Co3Ru7 (C2/m)

This crystal was modelled from Co3Ni7 (C2/m) by replacing Ni by Ru.

How was it computed?
Structure relaxed by PBEsol in the program VASP. Relaxed separately: the machine-learned potential PET-OMat-S.

Computing times, on virtual CPUs of a shared Intel Xeon server
Method | k-points | One run
PBEsol (VASP) | 9×9×6 | not given
r2SCAN (VASP) | 9×9×6 | not given
PET-OMat-S | n/a | under 1 s on 1 CPU
PBEsol+DMFT (w2dynamics) | 10×8×10 | 26 min on 16 CPUs
One run is the wall time to compute the 10-atom cell from scratch, at fixed geometry with those k-points, plus any analysis of its bands, orbitals and charges, which differs between methods. DMFT's k-points and times are for primitive cells, which can have fewer atoms, and one run covers its bands and all the iterations of its loop.

The properties listed below are for a state with no moment on Co. The density of states is a broadened average over interpolated bands, and can be 20% or more from the value at the Fermi level itself.

What does the calculation predict?
Method | Formation energy (eV/atom) | Volume per atom (Å³) | Bulk modulus (GPa) | Density of states at E_F (states/eV per atom)
PBEsol | 0.141 | 12.40 | n/a | 1.09
PET-OMat-S | 0.164 | 12.83 | 266 | n/a

It has no band gap in PBEsol, and the states at the Fermi level are mainly Ru d and Co d. Dynamical mean-field theory (PBEsol+DMFT in w2dynamics; U = 7.3 eV and J = 0.88 eV on Co d; U = 4.7 eV and J = 0.62 eV on Ru d) describes the paramagnet at 600 K. Such results depend on U and J. The paramagnet is a Fermi liquid. It has a mass enhancement of 1.3 and no large unscreened d moment.

What is known of its stability?
At 0 K, PET-OMat-S finds no imaginary vibration in a supercell of 80 atoms. In PBEsol it is unstable against its elements.

Where are the atoms?
The crystal is monoclinic (C2/m). Its primitive cell in extended XYZ format, in Å:
10
Lattice="6.6272 -1.8344 -0.0457 6.6272 1.8344 -0.0457 -0.9867 0 5.1055" pbc="T T T"
Co 0 0 0
Co 2.032 0 3.042
Co 10.235 0 1.972
Ru -0.493 0 2.553
Ru 2.538 0 0.519
Ru 9.729 0 4.495
Ru 4.581 0 3.522
Ru 7.687 0 1.492
Ru 5.084 0 0.983
Ru 7.184 0 4.031